Crystal record: Ga3Al2P2Sb3 (Imm2)

Ga3Al2P2Sb3 was derived from Ga3Al2As2Sb3 (Imm2; itself made from GaSb by substitution) by replacing As by P.

We optimised the atoms and lattice with plane-wave PBEsol in Quantum ESPRESSO, keeping the symmetry. We then ran the hybrid HSE06@PBE (GPAW) on the result. For comparison we relaxed it with the machine-learned potential PET-MAD-S 1.6.

Computing times, on virtual CPUs of a shared server
Method | k-points | One run
PBEsol (Quantum ESPRESSO) | 7×7×7 | 4.4 min on 16 CPUs
r2SCAN (VASP) | 7×7×7 | not given
HSE06@PBE (GPAW) | 4×4×4 | not given
PET-MAD-S 1.6 | n/a | under 1 s on 1 CPU
One run is the wall time to compute the 10-atom cell from scratch, at fixed geometry with those k-points, plus any analysis of its bands, orbitals and charges, which differs between methods.

The formation energy's elemental references include orthorhombic P.

data_Ga3Al2P2Sb3
_symmetry_space_group_name_H-M 'Imm2'
_symmetry_Int_Tables_number 44
_cell_length_a 4.135
_cell_length_b 20.671
_cell_length_c 5.848
_cell_angle_alpha 90
_cell_angle_beta 90
_cell_angle_gamma 90
loop_
_atom_site_label
_atom_site_fract_x
_atom_site_fract_y
_atom_site_fract_z
Al1 0 0.3119 0.9818
Ga1 0.5 0 0.4774
Ga2 0 0.1 0.0284
P1 0 0.4051 0.7473
Sb1 0 0.2005 0.7538
Sb2 0 0 0.7501

Band gap (eV): PBEsol gives 0.32, HSE06@PBE gives 1.01
Formation energy (eV/atom): PBEsol gives −0.207, PET-MAD-S 1.6 gives −0.320
Volume per atom (Å³): PBEsol gives 24.99, PET-MAD-S 1.6 gives 25.29
Bulk modulus (GPa): PET-MAD-S 1.6 gives 59

In PBEsol the gap is direct; the valence edge is mainly Sb p.

At 0 K, local-orbital PBE+D3 in the program CP2K finds no imaginary vibration at the zone centre.